Relaxed structures: TaMoS4

In TaMoS4, every Mo atom was replaced by V, Zr, W or Re. Each began in the structure of TaMoS4, and the atoms and the lattice relaxed within its symmetry.

TaVS4 (P-6m2), spin-polarized, relaxed in PBE+D3(BJ) (VASP):
{"group": "P-6m2", "cell": {"a": 3.23, "c": 11.789}, "sites": [["S", "2g", 0, 0, 0.1349], ["S", "2h", "1/3", "2/3", 0.3763], ["Ta", "1c", "1/3", "2/3", 0], ["V", "1b", 0, 0, 0.5]]}

TaZrS4 (P-6m2), held on the lattice of TaMoS4, relaxed in PBE+D3(BJ) (VASP):
{"group": "P-6m2", "cell": {"a": 3.225, "c": 12.003}, "sites": [["S", "2g", 0, 0, 0.1324], ["S", "2h", "1/3", "2/3", 0.3615], ["Ta", "1c", "1/3", "2/3", 0], ["Zr", "1b", 0, 0, 0.5]]}
